BaEu4Cl10 (I4/mmm)

The starting structure is that of BaSr4Cl10 (I4/mmm), with Sr replaced by Eu.

Method
VASP relaxed the atoms and the lattice in PBE+U, with PBE PAW potentials (Cl, Ba_sv_GW, Eu), a 520 eV cutoff, Gaussian smearing of 0.05 eV, U = 6 eV on Eu f and 5×5×5 k-points along the computed cell's own vectors. The spins are collinear and spin–orbit coupling is left out, so no moment has an orbital part. An atom's moment is the part within a sphere round it, so the atoms' moments needn't add up to the cell's. In a test, a search of spin orders like the one below ended with antiparallel spins for three in four known antiferromagnets, and with parallel ones for seven in eight ferromagnets.

Computing times, on virtual CPUs of a shared Intel Xeon server
Method | k-points | Work | Runs | Total CPU time
PBE+U (VASP) | 5×5×5 | 1 cell of 15 atoms, relaxed | 4 | 4.8 h
A total includes any relaxation, mostly from another method's geometry, and further runs for band edges, spin states, other properties or references, whose cells and meshes can differ.

The PBE+U formation energy is against the pure elements, each relaxed by the same method. It includes the fitted corrections of Wang et al. (2021) that the Materials Project uses: −0.614 eV for each Cl. In a test on known compounds, such values lay typically 0.05 eV per atom from measured enthalpies, and over 0.18 in one case of ten. It doesn't show whether the crystal is stable against other compounds.

Structure
The crystal is tetragonal (I4/mmm). Its 15-atom cell in POSCAR format:
BaEu4Cl10
1.0
0 -5.0133 0
-5.0133 0 0
2.5066 -2.5066 -17.7894
Cl Ba Eu
10 1 4
Direct
0.5534 0.9466 0.8931
0.75 0.75 0.5
0.1516 0.3484 0.6967
0.9466 0.5534 0.1069
0.3484 0.1516 0.3033
0.4466 0.0534 0.1069
0.6516 0.8484 0.6967
0.0534 0.4466 0.8931
0.8484 0.6516 0.3033
0.25 0.25 0.5
0 0 0
0.3975 0.6025 0.205
0.7992 0.2008 0.4016
0.2008 0.7992 0.5984
0.6025 0.3975 0.795

Spin moments in μB, in the same order of atoms:
PBE+U: −0.01 −0.02 −0.02 −0.01 −0.02 −0.01 −0.02 −0.01 −0.02 −0.02 0.00 6.74 6.74 6.74 6.74

Results
Net spin moment of the 15-atom cell: PBE+U gives 28.00 μB
Formation energy: PBE+U gives −2.899 eV/atom
Volume: PBE+U gives 29.81 Å³ per atom

In PBE+U the state given has parallel spins, and a gap at the computed k-points. Its spins started with sizes of 7 μB on Eu. The crystal was first relaxed from a start with parallel spins, and two other patterns of signs were then tried at that geometry. The first state is the one given. The nearest other had antiparallel spins that cancel, and lay within 1 meV per atom of Eu of it, above or below. So small a difference leaves the true order open. The relaxation kept the symmetry of the atoms and their starting spins. Any distortions of under 0.02 Å were then averaged out.